Relaxed structures: HfP

Films of HfP with (001) faces were cut to different thicknesses. Each has the bulk's composition, and bare surfaces. The in-plane lattice was held at the bulk's, and all atoms relaxed.

The (001) surface of HfP (Fm-3m), 7.9 Å film, relaxed in PBE (Quantum ESPRESSO):
6
Lattice="3.7042 0 0 0 3.7042 0 0 0 18.2444" pbc="T T F"
P 1.852 1.852 6.332
Hf 0 0 6.693
P 0 0 9.122
Hf 1.852 1.852 9.122
Hf 0 0 11.551
P 1.852 1.852 11.913

The (001) surface of HfP (Fm-3m), 10.5 Å film, relaxed in PBE (Quantum ESPRESSO):
8
Lattice="3.7042 0 0 0 3.7042 0 0 0 20.8667" pbc="T T F"
P 1.852 1.852 6.355
Hf 0 0 6.725
Hf 1.852 1.852 9.142
P 0 0 9.168
Hf 0 0 11.725
P 1.852 1.852 11.699
Hf 1.852 1.852 14.142
P 0 0 14.511

The (001) surface of HfP (Fm-3m), 13.1 Å film, relaxed in PBE (Quantum ESPRESSO):
10
Lattice="3.7042 0 0 0 3.7042 0 0 0 23.4889" pbc="T T F"
P 1.852 1.852 6.317
Hf 0 0 6.695
Hf 1.852 1.852 9.058
P 0 0 9.172
Hf 0 0 11.744
P 1.852 1.852 11.744
P 0 0 14.317
Hf 1.852 1.852 14.431
Hf 0 0 16.794
P 1.852 1.852 17.172

The (001) surface of HfP (Fm-3m), 15.7 Å film, relaxed in PBE (Quantum ESPRESSO):
12
Lattice="3.7042 0 0 0 3.7042 0 0 0 26.1111" pbc="T T F"
P 1.852 1.852 6.344
Hf 0 0 6.712
Hf 1.852 1.852 9.12
P 0 0 9.164
Hf 0 0 11.712
P 1.852 1.852 11.757
P 0 0 14.355
Hf 1.852 1.852 14.399
P 1.852 1.852 16.947
Hf 0 0 16.991
Hf 1.852 1.852 19.399
P 0 0 19.767
